Relaxed structures: La2RhPdB2N2

The Pd and Rh atoms of La2RhPdB2N2 were arranged in different patterns on the sites that they share. All patterns used one cell of 24 atoms with 6 of these sites, and the atoms and the lattice relaxed.

La2RhPdB2N2 (started in P-4m2), relaxed in r2SCAN+D3(BJ)-ATM:
{"group": "C222", "cell": {"a": 5.454, "b": 5.455, "c": 7.585}, "sites": [["B", "4k", 0.25, 0.25, 0.8485], ["La", "4k", 0.25, 0.25, 0.3297], ["N", "4k", 0.25, 0.25, 0.6587], ["Pd", "2a", 0, 0, 0], ["Rh", "2b", 0, 0.5, 0]]}

La2RhPdB2N2 (C222), relaxed in PBEsol (doubtful: it relaxed to a cell whose proportions differ from the given one's by over 8%):
{"group": "C222", "cell": {"a": 5.411, "b": 16.24, "c": 7.57}, "sites": [["B", "4k", 0.25, 0.25, 0.1514], ["B", "8l", 0.2334, 0.0834, 0.8487], ["La", "4k", 0.25, 0.25, 0.6691], ["La", "8l", 0.2497, 0.4167, 0.3311], ["N", "4k", 0.25, 0.25, 0.3426], ["N", "8l", 0.2491, 0.0834, 0.6578], ["Pd", "2b", 0, 0.5, 0], ["Pd", "4g", 0, 0.3344, 0], ["Rh", "2a", 0, 0, 0], ["Rh", "4g", 0, 0.1678, 0]]}

La2RhPdB2N2 (C222), relaxed in r2SCAN+D3(BJ)-ATM:
{"group": "C222", "cell": {"a": 5.457, "b": 16.372, "c": 7.586}, "sites": [["B", "4k", 0.25, 0.25, 0.1518], ["B", "8l", 0.2316, 0.0834, 0.8483], ["La", "4k", 0.25, 0.25, 0.6703], ["La", "8l", 0.2492, 0.4167, 0.33], ["N", "4k", 0.25, 0.25, 0.3416], ["N", "8l", 0.2487, 0.0834, 0.6589], ["Pd", "2b", 0, 0.5, 0], ["Pd", "4g", 0, 0.3343, 0], ["Rh", "2a", 0, 0, 0], ["Rh", "4g", 0, 0.1678, 0]]}

La2RhPdB2N2 (C2), relaxed in PBEsol (doubtful: it relaxed to a cell whose proportions differ from the given one's by over 8%):
{"group": "C2", "cell": {"a": 5.419, "b": 16.247, "c": 7.562, "beta": 90.0}, "sites": [["B", "4c", 0.2407, 0.0865, 0.8465], ["B", "4c", 0.2426, 0.2531, 0.1488], ["B", "4c", 0.2498, 0.9104, 0.1515], ["La", "4c", 0.2496, 0.5837, 0.67], ["La", "4c", 0.2499, 0.916, 0.6695], ["La", "4c", 0.25, 0.2503, 0.6681], ["N", "4c", 0.2491, 0.0835, 0.6567], ["N", "4c", 0.2498, 0.2502, 0.3414], ["N", "4c", 0.2499, 0.9163, 0.3424], ["Pd", "2a", 0, 0.5007, 0], ["Pd", "2a", 0, 0.6666, 0], ["Pd", "2a", 0, 0.9995, 0], ["Rh", "2a", 0, 0.1665, 0], ["Rh", "2a", 0, 0.3339, 0], ["Rh", "2a", 0, 0.8328, 0]]}

La2RhPdB2N2 (C2), relaxed in r2SCAN+D3(BJ)-ATM:
{"group": "C2", "cell": {"a": 5.464, "b": 16.379, "c": 7.581, "beta": 90.01}, "sites": [["B", "4c", 0.2397, 0.9131, 0.1542], ["B", "4c", 0.2419, 0.7466, 0.851], ["B", "4c", 0.2498, 0.0903, 0.8481], ["La", "4c", 0.2493, 0.4163, 0.3287], ["La", "4c", 0.2499, 0.2498, 0.6687], ["La", "4c", 0.2499, 0.0839, 0.3294], ["N", "4c", 0.2489, 0.9165, 0.3424], ["N", "4c", 0.2498, 0.7498, 0.6599], ["N", "4c", 0.2498, 0.0837, 0.6588], ["Pd", "2a", 0, 0.0005, 0], ["Pd", "2a", 0, 0.3335, 0], ["Pd", "2a", 0, 0.4993, 0], ["Rh", "2a", 0, 0.1671, 0], ["Rh", "2a", 0, 0.6661, 0], ["Rh", "2a", 0, 0.8337, 0]]}
